Crystal record: ZrTi2VC4 (Pmmm)

The starting structure is that of HfZrC2 (P4/mmm), with half of the Zr replaced by V and Hf replaced by Ti in one ordered arrangement.

VASP relaxed the cell in PBE, with PBE PAW potentials (C, Ti_sv, V_sv, Zr_sv), a 520 eV cutoff, Gaussian smearing of 0.1 eV. A copy was also relaxed with the machine-learned potential PET-MAD-S 1.6.

Computing times, on virtual CPUs of a shared server
Method | k-points | One run
PBE (VASP) | 13×9×6 | not given
r2SCAN (GPAW) | 13×9×6 | 5.9 min on 8 CPUs
PET-MAD-S 1.6 | n/a | under 1 s on 1 CPU
One run is the wall time to compute the 8-atom cell from scratch, at fixed geometry with those k-points, plus any analysis of its bands, orbitals and charges, which differs between methods.

The density of states is a broadened average over interpolated bands, and can be 20% or more from the value at the Fermi level itself. The formation energy's elemental references include diamond-cubic C.

Property | Method and value
Formation energy (eV/atom) | PBE gives −0.731, PET-MAD-S 1.6 gives −0.881
Volume per atom (Å³) | PBE gives 10.61, PET-MAD-S 1.6 gives 10.64
Bulk modulus (GPa) | PET-MAD-S 1.6 gives 238
Density of states at E_F (states/eV per atom) | PBE gives 0.32

It has no band gap in PBE, and the states at the Fermi level are mainly V d and Ti d.

At 0 K, PET-MAD-S 1.6 finds no imaginary vibration in a supercell of 32 atoms.

data_ZrTi2VC4
_symmetry_space_group_name_H-M 'Pmmm'
_symmetry_Int_Tables_number 47
_cell_length_a 3.098
_cell_length_b 4.411
_cell_length_c 6.213
_cell_angle_alpha 90
_cell_angle_beta 90
_cell_angle_gamma 90
loop_
_atom_site_label
_atom_site_fract_x
_atom_site_fract_y
_atom_site_fract_z
C1 0 0.5 0.2303
C2 0.5 0 0
C3 0.5 0 0.5
Ti1 0 0 0.2426
V1 0.5 0.5 0
Zr1 0.5 0.5 0.5